Relaxed structures: Ca3PdCu

The outermost plane of Ca on both faces of a (010) film of Ca3PdCu was replaced by Sr, Ba or La. The film has 20 atoms in its cell. They relaxed, at the in-plane lattice that an earlier step gave it.

A (010) film of Ca3PdCu, about 8 Å thick (on the ordered crystal's own axes), relaxed in PBEsol:
20
Lattice="8.2314 -0.0015 0 -2.7803 7.2695 0 0 0 19.2574" pbc="T T F"
Ca 6.497 2.561 6.14
Ca 1.534 0.422 6.543
Cu 4.543 0.434 6.646
Ca 1.736 4.684 6.573
Pd 4.795 4.836 6.791
Pd 0.45 2.491 8.254
Ca 3.831 2.635 8.602
Ca -1.331 4.895 8.622
Ca 3.883 6.808 8.608
Cu 0.85 6.853 8.603
Ca 1.569 0.46 10.649
Ca 6.782 2.373 10.635
Cu 4.601 0.415 10.654
Ca 1.62 4.633 10.656
Pd 5.001 4.777 11.003
Pd 0.656 2.432 12.467
Cu 0.908 6.834 12.611
Ca 3.715 2.584 12.684
Ca 3.917 6.846 12.714
Ca -1.046 4.707 13.117

A (010) film of Ca3PdCu, about 8 Å thick (on the ordered crystal's own axes), relaxed in r2SCAN:
20
Lattice="8.2314 -0.0015 0 -2.7803 7.2695 0 0 0 19.2574" pbc="T T F"
Ca 6.425 2.56 6.008
Ca 1.498 0.404 6.43
Ca 1.718 4.661 6.482
Cu 4.485 0.405 6.595
Pd 4.778 4.872 6.713
Pd 0.374 2.44 8.173
Ca 3.81 2.619 8.565
Ca -1.341 4.871 8.566
Cu 0.855 6.856 8.591
Ca 3.88 6.853 8.563
Ca 1.572 0.415 10.694
Cu 4.596 0.412 10.667
Ca 6.792 2.397 10.691
Ca 1.641 4.65 10.692
Pd 5.077 4.828 11.084
Pd 0.673 2.396 12.544
Cu 0.966 6.863 12.663
Ca 3.733 2.607 12.775
Ca 3.953 6.864 12.828
Ca -0.974 4.708 13.249

A (010) film of Ca3PdCu, about 8 Å thick (on the ordered crystal's own axes), with Sr for the outermost Ca, relaxed in PBEsol:
20
Lattice="8.2314 -0.0015 0 -2.7803 7.2695 0 0 0 19.9772" pbc="T T F"
Sr 6.452 2.582 6.226
Ca 1.537 0.41 6.907
Ca 1.757 4.686 6.934
Cu 4.505 0.393 7.004
Pd 4.769 4.925 7.137
Pd 0.468 2.494 8.631
Ca -1.343 4.864 8.946
Ca 3.837 2.636 8.959
Cu 0.84 6.837 8.978
Ca 3.879 6.851 8.975
Ca 1.572 0.417 11.002
Cu 4.611 0.431 11
Ca 6.794 2.404 11.031
Ca 1.615 4.632 11.018
Pd 4.983 4.774 11.346
Pd 0.682 2.343 12.841
Ca 3.694 2.582 13.043
Cu 0.946 6.875 12.974
Ca 3.914 6.858 13.07
Sr -1.001 4.686 13.752

A (010) film of Ca3PdCu, about 8 Å thick (on the ordered crystal's own axes), with Sr for the outermost Ca, relaxed in r2SCAN:
20
Lattice="8.2314 -0.0015 0 -2.7803 7.2695 0 0 0 19.9772" pbc="T T F"
Sr 6.363 2.582 6.079
Ca 1.507 0.404 6.801
Ca 1.746 4.668 6.839
Cu 4.453 0.364 6.958
Pd 4.755 4.97 7.057
Pd 0.416 2.457 8.57
Ca 3.815 2.623 8.93
Ca -1.352 4.838 8.886
Ca 3.877 6.893 8.933
Cu 0.844 6.843 8.967
Ca 1.574 0.375 11.044
Cu 4.607 0.425 11.011
Ca 1.636 4.645 11.047
Ca 6.803 2.43 11.092
Pd 5.035 4.811 11.407
Pd 0.696 2.298 12.92
Cu 0.998 6.904 13.019
Ca 3.705 2.6 13.139
Ca 3.944 6.864 13.176
Sr -0.912 4.686 13.898

A (010) film of Ca3PdCu, about 8 Å thick (on the ordered crystal's own axes), with Ba for the outermost Ca, relaxed in PBEsol:
20
Lattice="8.2314 -0.0015 0 -2.7803 7.2695 0 0 0 19.9772" pbc="T T F"
Ba 6.36 2.636 5.992
Ca 1.54 0.427 6.92
Ca 1.776 4.694 6.939
Cu 4.494 0.394 7.006
Pd 4.777 4.945 7.12
Pd 0.501 2.508 8.673
Ca -1.334 4.844 8.921
Ca 3.838 2.638 8.973
Cu 0.834 6.834 8.983
Ca 3.881 6.874 8.972
Ca 1.57 0.394 11.005
Cu 4.617 0.434 10.995
Ca 1.613 4.63 11.004
Ca 6.785 2.424 11.056
Pd 4.95 4.76 11.304
Pd 0.674 2.323 12.857
Ca 3.675 2.574 13.038
Cu 0.958 6.874 12.971
Ca 3.911 6.841 13.057
Ba -0.908 4.632 13.985

A (010) film of Ca3PdCu, about 8 Å thick (on the ordered crystal's own axes), with Ba for the outermost Ca, relaxed in r2SCAN:
20
Lattice="8.2314 -0.0015 0 -2.7803 7.2695 0 0 0 19.9772" pbc="T T F"
Ba 6.192 2.652 5.77
Ca 1.505 0.453 6.83
Ca 1.768 4.684 6.843
Cu 4.439 0.368 6.964
Pd 4.758 5.02 7.019
Pd 0.511 2.495 8.687
Ca -1.344 4.804 8.834
Ca 3.879 6.923 8.934
Ca 3.821 2.637 8.956
Cu 0.832 6.845 8.973
Ca 1.572 0.345 11.043
Cu 4.62 0.423 11.004
Ca 1.63 4.631 11.021
Ca 6.795 2.464 11.143
Pd 4.94 4.773 11.291
Pd 0.693 2.248 12.958
Cu 1.012 6.9 13.014
Ca 3.683 2.584 13.134
Ca 3.946 6.815 13.147
Ba -0.741 4.616 14.208

A (010) film of Ca3PdCu, about 8 Å thick (on the ordered crystal's own axes), with La for the outermost Ca, relaxed in PBEsol:
20
Lattice="8.2314 -0.0015 0 -2.7803 7.2695 0 0 0 19.9772" pbc="T T F"
La 6.466 2.601 6.456
Ca 1.565 0.311 6.813
Ca 1.749 4.681 6.871
Cu 4.591 0.448 7.003
Pd 4.935 4.719 7.141
Pd 0.292 2.409 8.442
Ca 3.77 2.574 8.94
Ca 3.911 6.82 8.91
Cu 0.881 6.856 8.955
Ca -1.254 4.923 9.064
Ca 6.705 2.345 10.913
Cu 4.57 0.412 11.022
Ca 1.681 4.694 11.037
Ca 1.54 0.448 11.067
Pd 5.159 4.859 11.535
Pd 0.516 2.549 12.836
Cu 0.86 6.82 12.974
Ca 3.703 2.587 13.106
Ca 3.886 6.957 13.165
La -1.015 4.667 13.522

A (010) film of Ca3PdCu, about 8 Å thick (on the ordered crystal's own axes), with La for the outermost Ca, relaxed in r2SCAN:
20
Lattice="8.2314 -0.0015 0 -2.7803 7.2695 0 0 0 19.9772" pbc="T T F"
La 6.365 2.609 6.311
Ca 1.526 0.315 6.702
Ca 1.737 4.657 6.773
Cu 4.517 0.415 6.954
Pd 4.886 4.769 7.061
Pd 0.214 2.385 8.346
Ca 3.745 2.563 8.908
Cu 0.875 6.858 8.949
Ca 3.896 6.868 8.855
Ca -1.278 4.904 8.997
Cu 4.576 0.41 11.028
Ca 6.729 2.364 10.98
Ca 1.555 0.4 11.122
Ca 1.706 4.705 11.069
Pd 5.237 4.883 11.631
Pd 0.565 2.499 12.916
Cu 0.934 6.853 13.023
Ca 3.714 2.611 13.204
Ca 3.926 6.953 13.275
La -0.914 4.659 13.666
